Relaxed structures: CuRhF6

In CuRhF6, one Rh atom in 4 was replaced by Al or Bi. All runs used one cell of 32 atoms, in which the atoms and the lattice relaxed.

CuRhF6 (R-3), spin-polarized, relaxed in PBEsol (VASP):
{"group": "R-3", "cell": {"a": 4.885, "c": 13.553}, "sites": [["Cu", "3a", 0, 0, 0], ["F", "18f", 0.0049, 0.3516, 0.2484], ["Rh", "3b", 0, 0, 0.5]]}

Al substituting for Rh in CuRhF6 (R-3), 1 in 4, spin-polarized, relaxed in r2SCAN (VASP):
{"group": "R-3", "cell": {"a": 9.667, "c": 13.339}, "sites": [["Al", "3b", 0, 0, 0.5], ["Cu", "3a", 0, 0, 0], ["Cu", "9e", 0, 0.5, 0], ["F", "18f", 0.0002, 0.8286, 0.7509], ["F", "18f", 0.0015, 0.3413, 0.4136], ["F", "18f", 0.0027, 0.1656, 0.9152], ["F", "18f", 0.0252, 0.8597, 0.4211], ["Rh", "9d", 0, 0.5, 0.5]]}

Al substituting for Rh in CuRhF6 (R-3), 1 in 4, spin-polarized, relaxed in PBEsol (VASP):
{"group": "R-3", "cell": {"a": 9.747, "c": 13.381}, "sites": [["Al", "3b", 0, 0, 0.5], ["Cu", "3a", 0, 0, 0], ["Cu", "9e", 0, 0.5, 0], ["F", "18f", 0.0013, 0.3435, 0.4151], ["F", "18f", 0.0033, 0.8289, 0.7522], ["F", "18f", 0.0057, 0.1682, 0.914], ["F", "18f", 0.0268, 0.8614, 0.4211], ["Rh", "9d", 0, 0.5, 0.5]]}

Bi substituting for Rh in CuRhF6 (R-3), 1 in 4, spin-polarized, relaxed in r2SCAN (VASP):
{"group": "R-3", "cell": {"a": 9.795, "c": 14.018}, "sites": [["Bi", "3b", 0, 0, 0.5], ["Cu", "3a", 0, 0, 0], ["Cu", "9e", 0, 0.5, 0], ["F", "18f", 0.0003, 0.1793, 0.5991], ["F", "18f", 0.0043, 0.658, 0.9047], ["F", "18f", 0.0044, 0.8277, 0.7523], ["F", "18f", 0.0173, 0.17, 0.9187], ["Rh", "9d", 0, 0.5, 0.5]]}

Bi substituting for Rh in CuRhF6 (R-3), 1 in 4, spin-polarized, relaxed in PBEsol (VASP):
{"group": "R-3", "cell": {"a": 9.902, "c": 14.015}, "sites": [["Bi", "3b", 0, 0, 0.5], ["Cu", "3a", 0, 0, 0], ["Cu", "9e", 0, 0.5, 0], ["F", "18f", 0.0034, 0.8238, 0.403], ["F", "18f", 0.0051, 0.68, 0.2384], ["F", "18f", 0.0073, 0.8281, 0.7533], ["F", "18f", 0.0205, 0.172, 0.9169], ["Rh", "9d", 0, 0.5, 0.5]]}
